Relaxed structures: TiO2

Hydrostatic pressure was applied to TiO2. The atoms and the lattice relaxed at each pressure.

TiO2 (P63/mmc), relaxed in PBEsol (VASP):
{"group": "P6_3/mmc", "cell": {"a": 5.903, "c": 9.622}, "sites": [["O", "2c", "1/3", "2/3", 0.25], ["O", "6g", 0, 0.5, 0], ["Ti", "4f", "1/3", "2/3", 0.0623]]}

TiO2 (P63/mmc), relaxed in LAK (VASP):
{"group": "P6_3/mmc", "cell": {"a": 5.945, "c": 9.712}, "sites": [["O", "2c", "1/3", "2/3", 0.25], ["O", "6g", 0, 0.5, 0], ["Ti", "4f", "1/3", "2/3", 0.0626]]}

TiO2 (P63/mmc), relaxed in PBEsol+U (SIESTA):
{"group": "P6_3/mmc", "cell": {"a": 5.955, "c": 9.707}, "sites": [["O", "2c", "1/3", "2/3", 0.25], ["O", "6g", 0, 0.5, 0], ["Ti", "4f", "1/3", "2/3", 0.0623]]}

TiO2 (P63/mmc), at 2 GPa, relaxed in PBEsol (VASP):
{"group": "P6_3/mmc", "cell": {"a": 5.865, "c": 9.556}, "sites": [["O", "2c", "1/3", "2/3", 0.25], ["O", "6g", 0, 0.5, 0], ["Ti", "4f", "1/3", "2/3", 0.0622]]}

TiO2 (P63/mmc), at 2 GPa, relaxed in LAK (VASP):
{"group": "P6_3/mmc", "cell": {"a": 5.904, "c": 9.658}, "sites": [["O", "2c", "1/3", "2/3", 0.25], ["O", "6g", 0, 0.5, 0], ["Ti", "4f", "1/3", "2/3", 0.0628]]}

TiO2 (P63/mmc), at 2 GPa, relaxed in PBEsol+U (SIESTA):
{"group": "P6_3/mmc", "cell": {"a": 5.917, "c": 9.632}, "sites": [["O", "2c", "1/3", "2/3", 0.25], ["O", "6g", 0, 0.5, 0], ["Ti", "4f", "1/3", "2/3", 0.0622]]}

TiO2 (P63/mmc), at 4 GPa, relaxed in PBEsol (VASP):
{"group": "P6_3/mmc", "cell": {"a": 5.829, "c": 9.495}, "sites": [["O", "2c", "1/3", "2/3", 0.25], ["O", "6g", 0, 0.5, 0], ["Ti", "4f", "1/3", "2/3", 0.0622]]}

TiO2 (P63/mmc), at 4 GPa, relaxed in LAK (VASP):
{"group": "P6_3/mmc", "cell": {"a": 5.873, "c": 9.579}, "sites": [["O", "2c", "1/3", "2/3", 0.25], ["O", "6g", 0, 0.5, 0], ["Ti", "4f", "1/3", "2/3", 0.0624]]}

TiO2 (P63/mmc), at 4 GPa, relaxed in PBEsol+U (SIESTA):
{"group": "P6_3/mmc", "cell": {"a": 5.881, "c": 9.564}, "sites": [["O", "2c", "1/3", "2/3", 0.25], ["O", "6g", 0, 0.5, 0], ["Ti", "4f", "1/3", "2/3", 0.0621]]}

TiO2 (P63/mmc), at 6 GPa, relaxed in PBEsol (VASP):
{"group": "P6_3/mmc", "cell": {"a": 5.797, "c": 9.436}, "sites": [["O", "2c", "1/3", "2/3", 0.25], ["O", "6g", 0, 0.5, 0], ["Ti", "4f", "1/3", "2/3", 0.0621]]}

TiO2 (P63/mmc), at 6 GPa, relaxed in LAK (VASP):
{"group": "P6_3/mmc", "cell": {"a": 5.843, "c": 9.512}, "sites": [["O", "2c", "1/3", "2/3", 0.25], ["O", "6g", 0, 0.5, 0], ["Ti", "4f", "1/3", "2/3", 0.0622]]}

TiO2 (P63/mmc), at 6 GPa, relaxed in PBEsol+U (SIESTA):
{"group": "P6_3/mmc", "cell": {"a": 5.847, "c": 9.504}, "sites": [["O", "2c", "1/3", "2/3", 0.25], ["O", "6g", 0, 0.5, 0], ["Ti", "4f", "1/3", "2/3", 0.062]]}

TiO2 (P63/mmc), at 8 GPa, relaxed in PBEsol (VASP):
{"group": "P6_3/mmc", "cell": {"a": 5.767, "c": 9.38}, "sites": [["O", "2c", "1/3", "2/3", 0.25], ["O", "6g", 0, 0.5, 0], ["Ti", "4f", "1/3", "2/3", 0.062]]}

TiO2 (P63/mmc), at 8 GPa, relaxed in LAK (VASP):
{"group": "P6_3/mmc", "cell": {"a": 5.81, "c": 9.46}, "sites": [["O", "2c", "1/3", "2/3", 0.25], ["O", "6g", 0, 0.5, 0], ["Ti", "4f", "1/3", "2/3", 0.0622]]}

TiO2 (P63/mmc), at 8 GPa, relaxed in PBEsol+U (SIESTA):
{"group": "P6_3/mmc", "cell": {"a": 5.816, "c": 9.443}, "sites": [["O", "2c", "1/3", "2/3", 0.25], ["O", "6g", 0, 0.5, 0], ["Ti", "4f", "1/3", "2/3", 0.0618]]}
